Tetragonal Sn3Se2Te from first principles

This crystal was built from Pb3Se2Te (I4/mmm; itself made from PbSe by substitution) by replacing Pb by Sn.

PBEsol: plane-wave DFT (VASP), gave the structure
PET-OMat-S: machine-learned potential, relaxed for itself
PBE: plane-wave DFT (GPAW), relaxed for itself

Computing times, on virtual CPUs of a shared server
Method | k-points | One run
PBEsol (VASP) | 8×8×8 | not given
PBE (GPAW) | 8×8×8 | 3.9 min on 6 CPUs
r2SCAN (VASP) | 8×8×8 | not given
PET-OMat-S | n/a | under 1 s on 1 CPU
One run is the wall time to compute the 6-atom cell from scratch, at fixed geometry with those k-points, plus any analysis of its bands, orbitals and charges, which differs between methods.

The crystal is tetragonal (I4/mmm). Its primitive cell in fractional coordinates:
a, b, c = 4.298, 4.298, 9.585 Å; α, β, γ = 102.96°, 77.04°, 90°
Se 0.8347 0.1653 0.3306
Se 0.1653 0.8347 0.6694
Te 0.5 0.5 0
Sn 0 0 0
Sn 0.3278 0.6722 0.3444
Sn 0.6722 0.3278 0.6556

Property | Method and value
Formation energy (eV/atom) | PBEsol gives −0.372, PET-OMat-S gives −0.374, PBE gives −0.356
Volume per atom (Å³) | PBEsol gives 27.99, PET-OMat-S gives 29.56, PBE gives 29.43
Highest TO phonon at Γ (cm⁻¹) | PBEsol gives 109, PET-OMat-S gives 102

It has no band gap in PBEsol.

The polar vibrations of monochalcogenides of Ge, Sn or Pb are sensitive to the pseudopotential, the basis and, with a narrow gap or none, the k-mesh. Under one functional, two programs can differ on them by tens of cm⁻¹, and even on whether the cell is stable, so a difference between methods needn't come from the functional. At 0 K, PBEsol finds it unstable, with imaginary vibration at the zone centre (down to 28i cm⁻¹).